Relaxed structures: MgCe

Films of MgCe with (110) faces were cut to different thicknesses. Each has the bulk's composition, and bare surfaces. The in-plane lattice was held at the bulk's, and all atoms relaxed.

MgCe (Pm-3m), spin-polarized, relaxed in r2SCAN:
{"group": "Pm-3m", "cell": {"a": 3.882}, "sites": [["Ce", "1a", 0, 0, 0], ["Mg", "1b", 0.5, 0.5, 0.5]]}

The (110) surface of MgCe (Pm-3m), 8.0 Å film, spin-polarized, relaxed in PBEsol:
6
Lattice="3.7699 0 0 0 5.3315 0 0 0 18.3315" pbc="T T F"
Mg 1.885 0 6.474
Ce 0 2.666 6.58
Ce 0 0 9.166
Mg 1.885 2.666 9.166
Ce 0 2.666 11.751
Mg 1.885 0 11.858

The (110) surface of MgCe (Pm-3m), 16.0 Å film, spin-polarized, relaxed in PBEsol:
12
Lattice="3.7699 0 0 0 5.3315 0 0 0 26.3288" pbc="T T F"
Ce 0 2.666 6.007
Mg 1.885 0 6.73
Mg 1.885 2.666 8.611
Ce 0 0 9.574
Ce 0 2.666 11.249
Mg 1.885 0 12.268
Mg 1.885 2.666 14.061
Ce 0 0 15.08
Ce 0 2.666 16.755
Mg 1.885 0 17.718
Mg 1.885 2.666 19.598
Ce 0 0 20.322
